Relaxed structures: Ta3Ti5Si8

In Ta3Ti5Si8, every Ti atom was replaced by Zr, Mo or Hf. Each began in the structure of Ta3Ti5Si8, and the atoms and the lattice relaxed within its symmetry.

Ta3Hf5Si8 (Pmm2), held on the lattice of Ta3Ti5Si8, relaxed in PBE:
{"group": "Pmm2", "cell": {"a": 3.582, "b": 7.568, "c": 8.938}, "sites": [["Hf", "1a", 0, 0, 0.5218], ["Hf", "1b", 0, 0.5, 0.0291], ["Hf", "1b", 0, 0.5, 0.5198], ["Hf", "1c", 0.5, 0, 0.7797], ["Hf", "1d", 0.5, 0.5, 0.7757], ["Si", "2g", 0, 0.2488, 0.276], ["Si", "2g", 0, 0.2492, 0.774], ["Si", "2h", 0.5, 0.2457, 0.0255], ["Si", "2h", 0.5, 0.2503, 0.5256], ["Ta", "1a", 0, 0, 0.0318], ["Ta", "1c", 0.5, 0, 0.2726], ["Ta", "1d", 0.5, 0.5, 0.2732]]}
